Relaxed structures: Ti2In5

In Ti2In5, one In atom in 20 (site 1 of 2) was replaced by Ag, Hg or Tl. All runs used one cell of 28 atoms, in which the atoms and the lattice relaxed.

Ag substituting for In (site 1 of 2) in Ti2In5 (P4/mbm), 1 in 20, relaxed in r2SCAN:
{"group": "Cmmm", "cell": {"a": 14.136, "b": 14.267, "c": 5.935}, "sites": [["Ag", "2b", 0, 0.5, 0], ["In", "2a", 0, 0, 0], ["In", "2c", 0, 0.5, 0.5], ["In", "2d", 0, 0, 0.5], ["In", "8p", 0.1162, 0.1772, 0], ["In", "8p", 0.1708, 0.3902, 0], ["In", "8q", 0.115, 0.1774, 0.5], ["In", "8q", 0.1777, 0.3845, 0.5], ["Ti", "8n", 0, 0.3181, 0.2511], ["Ti", "8o", 0.1804, 0, 0.248]]}

Ag substituting for In (site 1 of 2) in Ti2In5 (P4/mbm), 1 in 20, relaxed in PBEsol:
{"group": "Cmmm", "cell": {"a": 13.991, "b": 14.105, "c": 5.899}, "sites": [["Ag", "2b", 0, 0.5, 0], ["In", "2a", 0, 0, 0], ["In", "2c", 0, 0.5, 0.5], ["In", "2d", 0, 0, 0.5], ["In", "8p", 0.1167, 0.1777, 0], ["In", "8p", 0.171, 0.3902, 0], ["In", "8q", 0.115, 0.1776, 0.5], ["In", "8q", 0.1781, 0.3843, 0.5], ["Ti", "8n", 0, 0.3186, 0.2509], ["Ti", "8o", 0.1801, 0, 0.2476]]}

Ag substituting for In (site 1 of 2) in Ti2In5 (P4/mbm), 1 in 20, relaxed in HSE06:
{"group": "Cmmm", "cell": {"a": 14.155, "b": 14.316, "c": 5.903}, "sites": [["Ag", "2b", 0, 0.5, 0], ["In", "2a", 0, 0, 0], ["In", "2c", 0, 0.5, 0.5], ["In", "2d", 0, 0, 0.5], ["In", "8p", 0.1158, 0.1772, 0], ["In", "8p", 0.1709, 0.3904, 0], ["In", "8q", 0.1146, 0.1774, 0.5], ["In", "8q", 0.1777, 0.3846, 0.5], ["Ti", "8n", 0, 0.3173, 0.2522], ["Ti", "8o", 0.1805, 0, 0.2485]]}

Hg substituting for In (site 1 of 2) in Ti2In5 (P4/mbm), 1 in 20, relaxed in r2SCAN:
{"group": "Cmmm", "cell": {"a": 14.175, "b": 14.21, "c": 5.964}, "sites": [["Hg", "2b", 0, 0.5, 0], ["In", "2a", 0, 0, 0], ["In", "2c", 0, 0.5, 0.5], ["In", "2d", 0, 0, 0.5], ["In", "8p", 0.1146, 0.1777, 0], ["In", "8p", 0.176, 0.3868, 0], ["In", "8q", 0.1147, 0.1776, 0.5], ["In", "8q", 0.1778, 0.3855, 0.5], ["Ti", "8n", 0, 0.3197, 0.2512], ["Ti", "8o", 0.1797, 0, 0.2488]]}

Hg substituting for In (site 1 of 2) in Ti2In5 (P4/mbm), 1 in 20, relaxed in PBEsol:
{"group": "Cmmm", "cell": {"a": 14.025, "b": 14.061, "c": 5.928}, "sites": [["Hg", "2b", 0, 0.5, 0], ["In", "2a", 0, 0, 0], ["In", "2c", 0, 0.5, 0.5], ["In", "2d", 0, 0, 0.5], ["In", "8p", 0.115, 0.178, 0], ["In", "8p", 0.1761, 0.3868, 0], ["In", "8q", 0.1148, 0.1779, 0.5], ["In", "8q", 0.1782, 0.3853, 0.5], ["Ti", "8n", 0, 0.32, 0.251], ["Ti", "8o", 0.1794, 0, 0.2486]]}

Hg substituting for In (site 1 of 2) in Ti2In5 (P4/mbm), 1 in 20, relaxed in HSE06:
{"group": "Cmmm", "cell": {"a": 14.199, "b": 14.242, "c": 5.931}, "sites": [["Hg", "2b", 0, 0.5, 0], ["In", "2a", 0, 0, 0], ["In", "2c", 0, 0.5, 0.5], ["In", "2d", 0, 0, 0.5], ["In", "8p", 0.1143, 0.1781, 0], ["In", "8p", 0.1763, 0.3873, 0], ["In", "8q", 0.1143, 0.1778, 0.5], ["In", "8q", 0.1779, 0.3857, 0.5], ["Ti", "8n", 0, 0.3197, 0.2517], ["Ti", "8o", 0.1794, 0, 0.2491]]}

Tl substituting for In (site 1 of 2) in Ti2In5 (P4/mbm), 1 in 20, relaxed in r2SCAN:
{"group": "Cmmm", "cell": {"a": 14.191, "b": 14.202, "c": 5.987}, "sites": [["In", "2a", 0, 0, 0], ["In", "2b", 0, 0.5, 0], ["In", "2d", 0, 0, 0.5], ["In", "8p", 0.1139, 0.3221, 0], ["In", "8p", 0.1778, 0.1143, 0], ["In", "8q", 0.1157, 0.3203, 0.5], ["In", "8q", 0.178, 0.1135, 0.5], ["Ti", "8n", 0, 0.1791, 0.2501], ["Ti", "8o", 0.1796, 0.5, 0.2484], ["Tl", "2c", 0, 0.5, 0.5]]}

Tl substituting for In (site 1 of 2) in Ti2In5 (P4/mbm), 1 in 20, relaxed in PBEsol:
{"group": "Cmmm", "cell": {"a": 14.047, "b": 14.058, "c": 5.946}, "sites": [["In", "2a", 0, 0, 0], ["In", "2b", 0, 0.5, 0], ["In", "2d", 0, 0, 0.5], ["In", "8p", 0.1141, 0.3219, 0], ["In", "8p", 0.178, 0.1146, 0], ["In", "8q", 0.1157, 0.3202, 0.5], ["In", "8q", 0.1782, 0.1137, 0.5], ["Ti", "8n", 0, 0.1788, 0.25], ["Ti", "8o", 0.1794, 0.5, 0.2482], ["Tl", "2c", 0, 0.5, 0.5]]}

Tl substituting for In (site 1 of 2) in Ti2In5 (P4/mbm), 1 in 20, relaxed in HSE06:
{"group": "Cmmm", "cell": {"a": 14.202, "b": 14.217, "c": 5.959}, "sites": [["In", "2a", 0, 0, 0], ["In", "2b", 0, 0.5, 0], ["In", "2d", 0, 0, 0.5], ["In", "8p", 0.1137, 0.3219, 0], ["In", "8p", 0.1781, 0.1141, 0], ["In", "8q", 0.1152, 0.3201, 0.5], ["In", "8q", 0.1783, 0.1133, 0.5], ["Ti", "8n", 0, 0.1789, 0.2498], ["Ti", "8o", 0.1794, 0.5, 0.2484], ["Tl", "2c", 0, 0.5, 0.5]]}
